Monoclinic Ba3CuAg2O6 from first principles

Ba3CuAg2O6 was modelled from CaAuO2 (C2/m) by replacing Au by Cu, then replacing Ca by Ba, then replacing 66.7% of the Cu by Ag in an ordered pattern.

The geometry is from r2SCAN (500 eV cutoff) under symmetry constraints. Values from the hybrid HSE06 and PBEsol follow a separate relaxation.

Computing times, on virtual CPUs of a shared AMD EPYC server
Method | k-points | One run
r2SCAN | 7×7×5 | 1.9 min on 1 CPU
PBEsol | 7×7×5 | 82 s on 1 CPU
HSE06 | 7×7×5 | 2.1 min on 8 CPUs
PBEsol+DMFT (w2dynamics) | 8×8×6 | not given
One run is the wall time to compute the 12-atom cell from scratch, at fixed geometry with those k-points, plus any analysis of its bands, orbitals and charges, which differs between methods. DMFT's k-points and times are for primitive cells, which can have fewer atoms, and one run covers its bands and all the iterations of its loop.

HSE06 tends to make a metal's bands too wide and its moments too large, so a GGA is often nearer to measurement. The density of states is a broadened average over interpolated bands, and can be 20% or more from the value at the Fermi level itself.

data_Ba3CuAg2O6
_symmetry_space_group_name_H-M 'C2/m'
_symmetry_Int_Tables_number 12
_cell_length_a 9.48
_cell_length_b 5.913
_cell_length_c 6.984
_cell_angle_alpha 90
_cell_angle_beta 96.54
_cell_angle_gamma 90
loop_
_atom_site_label
_atom_site_fract_x
_atom_site_fract_y
_atom_site_fract_z
O1 0.0765 0.2712 0.3472
O2 0.25 0.25 0
Ba1 0.1682 0 0.6662
Ba2 0 0.5 0
Cu1 0 0.5 0.5
Ag1 0.1619 0 0.1744

Formation energy (eV/atom): r2SCAN gives −1.690, HSE06 gives −1.441, PBEsol gives −1.568
Volume per atom (Å³): r2SCAN gives 16.21, HSE06 gives 16.22, PBEsol gives 15.76
Bulk modulus (GPa): PBEsol gives 101
Density of states within 0.4 eV of E_F (states/eV per atom): r2SCAN gives 0.19, HSE06 gives 0.13, PBEsol gives 0.29
Shear modulus (GPa): PBEsol gives 52
Debye temperature from elasticity (K): PBEsol gives 363

It has no band gap in r2SCAN, and the states at the Fermi level are mainly O p and Ag d. It has none in HSE06 either. Dynamical mean-field theory (PBEsol+DMFT in w2dynamics; U = 9.4 eV and J = 0.98 eV on Cu d; a static U of 8 eV on O p) describes the paramagnet at 600 K. Such results depend on U and J, and some true Mott insulators stay metals. The paramagnet is a Fermi liquid. It has a mass enhancement of 1.0 and no large unscreened d moment.

At 0 K, r2SCAN finds no imaginary vibration at the zone centre. Its r2SCAN energy of mixing from BaCuO2 and BaAgO2 in the P4/mmm structure is −12 meV/atom.